Relaxed structures: Ba2AuSe

Films of Ba2AuSe were cut with (001), (010) or (100) faces. Each has the bulk's composition, and bare surfaces. Indices refer to the conventional cell of the ordered crystal (Pmmn). The in-plane lattice was held at the bulk's, and all atoms relaxed.

Ba2AuSe (Pmmn), relaxed in r2SCAN:
{"group": "Pmmn", "origin": 2, "cell": {"a": 4.649, "b": 6.668, "c": 9.551}, "sites": [["Au", "2b", 0.25, 0.75, 0.618], ["Ba", "2a", 0.25, 0.25, 0.1264], ["Ba", "2a", 0.25, 0.25, 0.6359], ["Se", "2b", 0.25, 0.75, 0.1155]]}

The (001) surface of Ba2AuSe (Pmmn), 9.4 Å film, relaxed in PBEsol:
8
Lattice="4.5514 0 0 0 6.5559 0 0 0 20.2214" pbc="T T F"
Au 2.276 6.515 6.623
Ba 2.276 3.237 6.762
Ba 0 6.515 8.904
Se 0 3.237 8.961
Ba 2.276 3.237 11.317
Se 2.276 6.515 11.26
Ba 0 6.515 13.46
Au 0 3.237 13.598

The (001) surface of Ba2AuSe (Pmmn), 9.4 Å film, relaxed in r2SCAN:
8
Lattice="4.6488 0 0 0 6.6673 0 0 0 20.2214" pbc="T T F"
Au 2.324 6.626 6.591
Ba 2.324 3.292 6.709
Se 0 3.292 8.937
Ba 0 6.626 8.891
Ba 2.324 3.292 11.331
Se 2.324 6.626 11.284
Ba 0 6.626 13.512
Au 0 3.292 13.63

The (010) surface of Ba2AuSe (Pmmn), 13.1 Å film, relaxed in PBEsol:
16
Lattice="9.4183 0 0 0 4.5514 0 0 0 22.8341" pbc="T T F"
Se 1.141 0 6.505
Au 5.883 0 6.556
Ba 3.441 2.276 6.582
Ba 8.305 2.276 6.588
Se 8.391 2.276 9.742
Ba 1.266 0 9.803
Ba 5.996 0 9.777
Au 3.641 2.276 9.792
Au 5.777 0 13.042
Ba 8.152 2.276 13.031
Se 1.027 0 13.092
Ba 3.422 2.276 13.057
Ba 1.113 0 16.247
Ba 5.977 0 16.252
Au 3.535 2.276 16.279
Se 8.278 2.276 16.329

The (010) surface of Ba2AuSe (Pmmn), 13.1 Å film, relaxed in r2SCAN:
16
Lattice="9.5505 0 0 0 4.6488 0 0 0 22.8341" pbc="T T F"
Se 1.159 0 6.42
Au 5.97 0 6.465
Ba 3.479 2.324 6.486
Ba 8.431 2.324 6.507
Se 8.496 2.324 9.713
Ba 1.272 0 9.774
Ba 6.074 0 9.753
Au 3.68 2.324 9.753
Se 1.054 0 13.121
Au 5.871 0 13.081
Ba 3.476 2.324 13.082
Ba 8.279 2.324 13.06
Ba 1.12 0 16.327
Ba 6.071 0 16.348
Au 3.58 2.324 16.369
Se 8.392 2.324 16.414

The (100) surface of Ba2AuSe (Pmmn), 9.1 Å film, relaxed in PBEsol:
16
Lattice="6.5559 0 0 0 9.4183 0 0 0 19.8274" pbc="T T F"
Se 6.515 8.313 6.53
Au 6.515 3.578 6.564
Ba 3.237 8.226 6.56
Ba 3.237 3.506 6.778
Se 3.237 1.073 8.721
Ba 6.515 1.161 8.676
Ba 6.515 5.989 8.674
Au 3.237 5.887 8.793
Au 6.515 3.532 11.034
Se 6.515 8.345 11.107
Ba 3.237 3.429 11.153
Ba 3.237 8.258 11.151
Ba 6.515 5.912 13.049
Se 3.237 1.105 13.297
Ba 6.515 1.193 13.267
Au 3.237 5.841 13.263

The (100) surface of Ba2AuSe (Pmmn), 9.1 Å film, relaxed in r2SCAN:
16
Lattice="6.6673 0 0 0 9.5505 0 0 0 19.8274" pbc="T T F"
Au 6.626 3.623 6.492
Ba 3.292 8.379 6.485
Se 6.626 8.451 6.462
Ba 3.292 3.566 6.719
Ba 6.626 6.09 8.625
Se 3.292 1.108 8.706
Ba 6.626 1.174 8.66
Au 3.292 5.978 8.754
Au 6.626 3.573 11.073
Se 6.626 8.443 11.122
Ba 3.292 3.46 11.202
Ba 3.292 8.377 11.168
Ba 6.626 5.985 13.108
Ba 6.626 1.172 13.342
Au 3.292 5.928 13.335
Se 3.292 1.099 13.366
